Relaxed structures: Zn8S7Se

In Zn8S7Se, every Zn atom was replaced by Cd or Hg. Each began in the structure of Zn8S7Se, and the atoms and the lattice relaxed within its symmetry.

Zn8S7Se (P3m1), relaxed in r2SCAN (our DFT code):
{"group": "P3m1", "cell": {"a": 3.832, "c": 25.103}, "sites": [["S", "1a", 0, 0, 0.3463], ["S", "1a", 0, 0, 0.5937], ["S", "1a", 0, 0, 0.8411], ["S", "1b", "1/3", "2/3", 0.2228], ["S", "1b", "1/3", "2/3", 0.7176], ["S", "1c", "2/3", "1/3", 0.4702], ["S", "1c", "2/3", "1/3", 0.965], ["Se", "1a", 0, 0, 0.0929], ["Zn", "1a", 0, 0, 0.2533], ["Zn", "1a", 0, 0, 0.5007], ["Zn", "1a", 0, 0, 0.7481], ["Zn", "1a", 0, 0, 0.9954], ["Zn", "1b", "1/3", "2/3", 0.1301], ["Zn", "1b", "1/3", "2/3", 0.6244], ["Zn", "1c", "2/3", "1/3", 0.377], ["Zn", "1c", "2/3", "1/3", 0.8718]]}

Zn8S7Se (P3m1), relaxed in r2SCAN+rVV10 (our DFT code):
{"group": "P3m1", "cell": {"a": 3.817, "c": 25.011}, "sites": [["S", "1a", 0, 0, 0.3463], ["S", "1a", 0, 0, 0.5937], ["S", "1a", 0, 0, 0.8411], ["S", "1b", "1/3", "2/3", 0.2228], ["S", "1b", "1/3", "2/3", 0.7176], ["S", "1c", "2/3", "1/3", 0.4702], ["S", "1c", "2/3", "1/3", 0.965], ["Se", "1a", 0, 0, 0.0928], ["Zn", "1a", 0, 0, 0.2533], ["Zn", "1a", 0, 0, 0.5007], ["Zn", "1a", 0, 0, 0.7481], ["Zn", "1a", 0, 0, 0.9954], ["Zn", "1b", "1/3", "2/3", 0.1301], ["Zn", "1b", "1/3", "2/3", 0.6244], ["Zn", "1c", "2/3", "1/3", 0.377], ["Zn", "1c", "2/3", "1/3", 0.8718]]}

Zn8S7Se (P3m1), relaxed in AM05 (SIESTA):
{"group": "P3m1", "cell": {"a": 3.849, "c": 25.209}, "sites": [["S", "1a", 0, 0, 0.3465], ["S", "1a", 0, 0, 0.5937], ["S", "1a", 0, 0, 0.841], ["S", "1b", "1/3", "2/3", 0.2231], ["S", "1b", "1/3", "2/3", 0.7175], ["S", "1c", "2/3", "1/3", 0.4703], ["S", "1c", "2/3", "1/3", 0.9648], ["Se", "1a", 0, 0, 0.0927], ["Zn", "1a", 0, 0, 0.2534], ["Zn", "1a", 0, 0, 0.5006], ["Zn", "1a", 0, 0, 0.7479], ["Zn", "1a", 0, 0, 0.9949], ["Zn", "1b", "1/3", "2/3", 0.1305], ["Zn", "1b", "1/3", "2/3", 0.6244], ["Zn", "1c", "2/3", "1/3", 0.3771], ["Zn", "1c", "2/3", "1/3", 0.8716]]}

Cd8S7Se (P3m1), relaxed in r2SCAN (our DFT code):
{"group": "P3m1", "cell": {"a": 4.182, "c": 27.265}, "sites": [["Cd", "1a", 0, 0, 0.253], ["Cd", "1a", 0, 0, 0.5005], ["Cd", "1a", 0, 0, 0.7479], ["Cd", "1a", 0, 0, 0.9953], ["Cd", "1b", "1/3", "2/3", 0.1297], ["Cd", "1b", "1/3", "2/3", 0.6243], ["Cd", "1c", "2/3", "1/3", 0.3769], ["Cd", "1c", "2/3", "1/3", 0.8717], ["S", "1a", 0, 0, 0.3466], ["S", "1a", 0, 0, 0.594], ["S", "1a", 0, 0, 0.8414], ["S", "1b", "1/3", "2/3", 0.2229], ["S", "1b", "1/3", "2/3", 0.7178], ["S", "1c", "2/3", "1/3", 0.4704], ["S", "1c", "2/3", "1/3", 0.9652], ["Se", "1a", 0, 0, 0.0927]]}

Cd8S7Se (P3m1), relaxed in r2SCAN+rVV10 (our DFT code):
{"group": "P3m1", "cell": {"a": 4.161, "c": 27.138}, "sites": [["Cd", "1a", 0, 0, 0.2531], ["Cd", "1a", 0, 0, 0.5005], ["Cd", "1a", 0, 0, 0.7478], ["Cd", "1a", 0, 0, 0.9953], ["Cd", "1b", "1/3", "2/3", 0.1298], ["Cd", "1b", "1/3", "2/3", 0.6243], ["Cd", "1c", "2/3", "1/3", 0.3769], ["Cd", "1c", "2/3", "1/3", 0.8717], ["S", "1a", 0, 0, 0.3466], ["S", "1a", 0, 0, 0.594], ["S", "1a", 0, 0, 0.8413], ["S", "1b", "1/3", "2/3", 0.223], ["S", "1b", "1/3", "2/3", 0.7177], ["S", "1c", "2/3", "1/3", 0.4704], ["S", "1c", "2/3", "1/3", 0.9652], ["Se", "1a", 0, 0, 0.0926]]}

Cd8S7Se (P3m1), relaxed in AM05 (SIESTA):
{"group": "P3m1", "cell": {"a": 4.18, "c": 27.246}, "sites": [["Cd", "1a", 0, 0, 0.2532], ["Cd", "1a", 0, 0, 0.5005], ["Cd", "1a", 0, 0, 0.7477], ["Cd", "1a", 0, 0, 0.9949], ["Cd", "1b", "1/3", "2/3", 0.1301], ["Cd", "1b", "1/3", "2/3", 0.6243], ["Cd", "1c", "2/3", "1/3", 0.377], ["Cd", "1c", "2/3", "1/3", 0.8716], ["S", "1a", 0, 0, 0.3467], ["S", "1a", 0, 0, 0.594], ["S", "1a", 0, 0, 0.8412], ["S", "1b", "1/3", "2/3", 0.2231], ["S", "1b", "1/3", "2/3", 0.7177], ["S", "1c", "2/3", "1/3", 0.4704], ["S", "1c", "2/3", "1/3", 0.965], ["Se", "1a", 0, 0, 0.0926]]}

Hg8S7Se (P3m1), relaxed in r2SCAN (our DFT code):
{"group": "P3m1", "cell": {"a": 4.213, "c": 27.553}, "sites": [["Hg", "1a", 0, 0, 0.2534], ["Hg", "1a", 0, 0, 0.5007], ["Hg", "1a", 0, 0, 0.7478], ["Hg", "1a", 0, 0, 0.9951], ["Hg", "1b", "1/3", "2/3", 0.1301], ["Hg", "1b", "1/3", "2/3", 0.6243], ["Hg", "1c", "2/3", "1/3", 0.377], ["Hg", "1c", "2/3", "1/3", 0.8714], ["S", "1a", 0, 0, 0.3465], ["S", "1a", 0, 0, 0.594], ["S", "1a", 0, 0, 0.8413], ["S", "1b", "1/3", "2/3", 0.2228], ["S", "1b", "1/3", "2/3", 0.7178], ["S", "1c", "2/3", "1/3", 0.4704], ["S", "1c", "2/3", "1/3", 0.9651], ["Se", "1a", 0, 0, 0.0924]]}
